Crystal record: CuTa2O6 (P-1)

CuTa2O6 was modelled from CuV2O6 (P-1) by replacing V by Ta.

Method
We optimised the atoms and lattice with plane-wave PBEsol in VASP, keeping the symmetry. We then ran the hybrid HSE06 (VASP) on the result. For comparison we relaxed it with the machine-learned potential PET-OMat-S.

Computing times, on virtual CPUs of a shared Intel Xeon server
Method | k-points | One run
PBEsol (VASP) | 7×5×4 | not given
r2SCAN (GPAW) | 7×5×4 | 5.9 min on 8 CPUs
MVS (VASP) | 7×5×4 | not given
SCAN0 (VASP) | 4×3×2 | not given
HSE06 (VASP) | 4×3×2 | not given
PET-OMat-S | n/a | under 1 s on 1 CPU
PBEsol+DMFT (w2dynamics) | 10×8×6 | not given
One run is the wall time to compute the 9-atom cell from scratch, at fixed geometry with those k-points, plus any analysis of its bands, orbitals and charges, which differs between methods. DMFT's k-points and times are for primitive cells, which can have fewer atoms, and one run covers its bands and all the iterations of its loop.

The cell's proportions changed by 33% as it relaxed. Bulk CuTa2O6 was computed with parallel spins. At its relaxed geometry under PBEsol, one antiparallel start ends within 15 meV per magnetic atom, so the true order is left open.

Structure
The crystal is triclinic (P-1). Its primitive cell in POSCAR format:
CuTa2O6
1.0
3.8634 0.101 -0.0393
1.5698 4.9009 0.4476
0.5713 2.1367 6.1578
O Ta Cu
6 2 1
Direct
0.0112 0.9807 0.7039
0.9888 0.0193 0.2961
0.2316 0.3056 0.8953
0.7684 0.6944 0.1047
0.3155 0.3941 0.4274
0.6845 0.6059 0.5726
0.1656 0.6409 0.6337
0.8344 0.3591 0.3663
0 0 0

Properties
Property | Method and value
Band gap (eV) | PBEsol gives 0.20, HSE06 gives 3.45
Formation energy (eV/atom) | PBEsol gives −2.322
Spin moment per atom (μB) | PBEsol gives 0.11, HSE06 gives 0.11
Volume per atom (Å³) | PBEsol gives 12.44, PET-OMat-S gives 12.86

The PBEsol gap is so narrow that the bands may be crossed or inverted. In Quantum ESPRESSO, PBEsol converged to another spin state. SCAN0 typically makes a semiconductor's gap 0.7 eV too wide. The hybrid SCAN0 in the program VASP disagrees on the band gap, giving 5.23 eV. Dynamical mean-field theory (PBEsol+DMFT in w2dynamics; U = 9.4 eV and J = 0.98 eV on Cu d; a static U of 8 eV on O p) describes the paramagnet at 600 K. Such results depend on U and J, and a gap is typically 0.6 eV off. The paramagnet is an insulator, whose states are 41% Cu d just below the gap and 67% just above. It has a gap of about 3.0 eV and unscreened d moments of up to 0.8 μB.

Stability
At 0 K, PET-OMat-S finds no imaginary vibration in a supercell of 72 atoms.